Tl3V5O14 (P31m)

The starting structure is Materials Project mp-1192129.

VASP relaxed the atoms and the lattice in PBE+U, with PBE PAW potentials (O, V_pv, Tl_d), a 520 eV cutoff, Gaussian smearing of 0.05 eV, U = 3.25 eV on V d and 3×3×4 k-points along the computed cell's own vectors. r2SCAN was run once at that geometry, with no U, from the same starting spins. The spins are collinear and spin–orbit coupling is left out, so no moment has an orbital part. An atom's moment is the part within a sphere round it, so the atoms' moments needn't add up to the cell's.

Computing times, on virtual CPUs of a shared server
Method | k-points | Work | Runs | Total CPU time
PBE+U (VASP) | 3×3×4 | 1 cell of 22 atoms, relaxed | 5 | 2.1 h
r2SCAN (VASP) | 3×3×4 | 1 cell of 22 atoms, fixed geometry | 1 | 55 min
A total includes any relaxation, mostly from another method's geometry, and further runs for band edges, spin states, other properties or references, whose cells and meshes can differ.

The PBE+U formation energy is against the pure elements, each relaxed by the same method but with no U on V. It includes the fitted corrections of Wang et al. (2021) that the Materials Project uses: −0.687 eV for each O and −1.700 eV for each V. In a test on known compounds, such values lay typically 0.05 eV per atom from measured enthalpies, and over 0.18 in one case of ten. It doesn't show whether the crystal is stable against other compounds.

The crystal is trigonal, P31m (No. 157), with a = 8.820 Å, c = 5.504 Å. These and the sites are of the conventional cell, and the computed one has 22 atoms.

Element | Site | Position | Spin moment in PBE+U (μB) | Spin moment in r2SCAN (μB)
O | 2b | 1/3, 2/3, 0.9899 | 0.00 | 0.00
O | 3c | 0, 0.2422, 0.9944 | 0.00 | 0.00
O | 3c | 0, 0.8314, 0.3619 | 0.00 | 0.00
O | 6d | 0.1686, 0.4614, 0.4054 | 0.00 | 0.00
V | 2b | 1/3, 2/3, 0.2922 | 0.00 | 0.00
V | 3c | 0, 0.2275, 0.2903 | 0.00 | 0.00
Tl | 3c | 0, 0.6123, 0.7543 | 0.00 | 0.00

Net spin moment of the 22-atom cell: PBE+U gives 0.00 μB, r2SCAN gives 0.00 μB
Formation energy: PBE+U gives −2.133 eV/atom
Volume: PBE+U gives 16.86 Å³ per atom

In PBE+U the state given has no atom with a moment of 0.1 μB or more, and a gap at the computed k-points. Its spins started with sizes of 3 μB on V. The crystal was first relaxed from a start with parallel spins, and two other patterns of signs were then tried at that geometry. Both ended with much the same moments as the first. An order that wasn't tried may lie lower. The relaxation kept the symmetry of the atoms and their starting spins. Any distortions of under 0.02 Å were then averaged out.

The measured lattice constant a is 8.7397 Å at 296 K (Yeon et al., 2010), while PBE+U gives 8.820 Å. The measured lattice constant c is 5.0846 Å at 296 K (Yeon et al., 2010), while PBE+U gives 5.504 Å.